Relaxed structures: InGaSeTe

In InGaSeTe, one Ga atom in 8 (next to 1 In and 3 Te) was replaced by Si or Ge. All runs used one cell of 32 atoms, in which the atoms and the lattice relaxed.

InGaSeTe (P3m1), relaxed in PBE+D3(BJ) (GPAW):
{"group": "P3m1", "cell": {"a": 4.063, "c": 16.418}, "sites": [["Ga", "1b", "1/3", "2/3", 0.5857], ["Ga", "1c", "2/3", "1/3", 0.9148], ["In", "1b", "1/3", "2/3", 0.4258], ["In", "1c", "2/3", "1/3", 0.0732], ["Se", "1c", "2/3", "1/3", 0.349], ["Se", "1c", "2/3", "1/3", 0.6491], ["Te", "1a", 0, 0, 0.1661], ["Te", "1a", 0, 0, 0.8364]]}

Si substituting for Ga (next to 1 In and 3 Te) in InGaSeTe (P3m1), 1 in 8, relaxed in PBE+D3(BJ) (GPAW):
{"group": "P3m1", "cell": {"a": 8.105, "c": 16.48}, "sites": [["Ga", "1b", "1/3", "2/3", 0.5856], ["Ga", "3d", 0.3333, 0.1666, 0.5864], ["Ga", "3d", 0.5054, 0.0108, 0.9155], ["In", "1a", 0, 0, 0.069], ["In", "1b", "1/3", "2/3", 0.4267], ["In", "3d", 0.3332, 0.1666, 0.4267], ["In", "3d", 0.5034, 0.0069, 0.0736], ["Se", "1a", 0, 0, 0.3496], ["Se", "1a", 0, 0, 0.6504], ["Se", "3d", 0.0003, 0.5002, 0.3494], ["Se", "3d", 0.0013, 0.5006, 0.6503], ["Si", "1a", 0, 0, 0.9095], ["Te", "1c", "2/3", "1/3", 0.1713], ["Te", "1c", "2/3", "1/3", 0.8298], ["Te", "3d", 0.1648, 0.3296, 0.8374], ["Te", "3d", 0.1654, 0.3308, 0.1634]]}

Ge substituting for Ga (next to 1 In and 3 Te) in InGaSeTe (P3m1), 1 in 8, spin-polarized, relaxed in PBE+D3(BJ) (GPAW):
{"group": "P3m1", "cell": {"a": 8.123, "c": 16.499}, "sites": [["Ga", "1b", "1/3", "2/3", 0.5855], ["Ga", "3d", 0.3334, 0.1667, 0.5857], ["Ga", "3d", 0.5009, 0.0019, 0.9159], ["Ge", "1a", 0, 0, 0.9096], ["In", "1a", 0, 0, 0.0746], ["In", "1b", "1/3", "2/3", 0.4262], ["In", "3d", 0.0008, 0.5004, 0.0734], ["In", "3d", 0.3337, 0.1669, 0.4264], ["Se", "1a", 0, 0, 0.3502], ["Se", "1a", 0, 0, 0.6495], ["Se", "3d", 0, 0.5, 0.6492], ["Se", "3d", 0.5, 0.0001, 0.3495], ["Te", "1c", "2/3", "1/3", 0.1654], ["Te", "1c", "2/3", "1/3", 0.8361], ["Te", "3d", 0.1674, 0.3347, 0.1667], ["Te", "3d", 0.1715, 0.3431, 0.834]]}
